Triclinic Na3V2NiO6 from first principles

The starting structure is that of Li3V2CrO6 (C2/m), with Cr replaced by Ni, and Li replaced by Na.

VASP relaxed the atoms and the lattice in PBE+U, with PBE PAW potentials (O, Na_pv, V_pv, Ni_pv), a 520 eV cutoff, Gaussian smearing of 0.05 eV, U = 3.25 eV on V d, U = 6.2 eV on Ni d and 4×4×4 k-points along the computed cell's own vectors. r2SCAN was run once at that geometry, with no U, from the same starting spins. The spins are collinear and spin–orbit coupling is left out, so no moment has an orbital part. An atom's moment is the part within a sphere round it, so the atoms' moments needn't add up to the cell's. In a test, such moments on V to Ni lay typically 0.2 to 0.4 μB from measured ordered moments. In a test, a search of spin orders like the one below ended with antiparallel spins for three in four known antiferromagnets, and with parallel ones for seven in eight ferromagnets.

Computing times, on virtual CPUs of a shared Intel Xeon server
Method | k-points | Work | Runs | Total CPU time
PBE+U (VASP) | 4×4×4 | 1 cell of 24 atoms, relaxed | 22 | 22 h
r2SCAN (VASP) | 4×4×4 | 1 cell of 24 atoms, fixed geometry | 1 | 1.9 h
A total includes any relaxation, mostly from another method's geometry, and further runs for band edges, spin states, other properties or references, whose cells and meshes can differ.

A machine-learned potential finds that the relaxed structure, once disturbed, distorts and gains about 7 meV per atom or more. The PBE+U formation energy is against the pure elements, each relaxed by the same method but with no U on V or Ni. It includes the fitted corrections of Wang et al. (2021) that the Materials Project uses: −0.687 eV for each O, −1.700 eV for each V and −2.541 eV for each Ni. In a test on known compounds, such values lay typically 0.05 eV per atom from measured enthalpies, and over 0.18 in one case of ten. It doesn't show whether the crystal is stable against other compounds.

The crystal is triclinic (P-1). Its 24-atom cell in POSCAR format:
Na3V2NiO6
1.0
-0.0083 6.1414 0.0034
-1.7825 0.0058 6.1879
6.8854 -1.5448 -0.3017
O Na V Ni
12 6 4 2
Direct
0.167 0.8796 0.6744
0.333 0.1204 0.3256
0.3485 0.5595 0.3581
0.1515 0.4405 0.6419
0.0082 0.2378 0.0391
0.4918 0.7622 0.9609
0.667 0.8796 0.6744
0.833 0.1204 0.3256
0.8485 0.5595 0.3581
0.6515 0.4405 0.6419
0.5082 0.2378 0.0391
0.9918 0.7622 0.9609
0.25 0.5 0
0.4183 0.1601 0.6769
0.0817 0.8399 0.3231
0.75 0.5 0
0.9183 0.1601 0.6769
0.5817 0.8399 0.3231
0.405 0.6675 0.6663
0.095 0.3325 0.3337
0.905 0.6675 0.6663
0.595 0.3325 0.3337
0.25 0 0
0.75 0 0

Spin moments in μB, in the same order of atoms:
PBE+U: −0.04 −0.04 −0.02 −0.02 −0.03 −0.03 0.04 0.04 0.02 0.02 0.03 0.03 0.00 0.00 0.00 0.00 0.00 0.00 1.45 1.45 −1.45 −1.45 −1.77 1.77
r2SCAN: −0.07 −0.07 −0.01 −0.01 −0.03 −0.03 0.07 0.07 0.01 0.01 0.03 0.03 0.00 0.00 0.00 0.00 0.00 0.00 1.39 1.39 −1.39 −1.39 −1.65 1.65

Property | Method and value
Net spin moment of the 24-atom cell | PBE+U gives 0.00 μB, r2SCAN gives 0.00 μB
Formation energy | PBE+U gives −2.096 eV/atom
Volume | PBE+U gives 10.76 Å³ per atom

In PBE+U the state given has antiparallel spins that cancel, and a gap at the computed k-points. Its spins started with sizes of 3 μB on V and 3 μB on Ni. The cell was doubled to hold this order. The crystal was first relaxed from a start with parallel spins, and two other patterns of signs were then tried at that geometry. The lower lay 46 meV per atom of Ni or V below the first state, so it was relaxed in its turn and is the one given. The first had parallel spins, with a net moment of 10.00 μB for this cell. An order that wasn't tried may lie lower. The relaxation kept the symmetry of the atoms and their starting spins. Any distortions of under 0.02 Å were then averaged out. The crystal started in the space group C2/m and ended in P-1. That change may belong to this one state at 0 K, and need not be seen in a sample.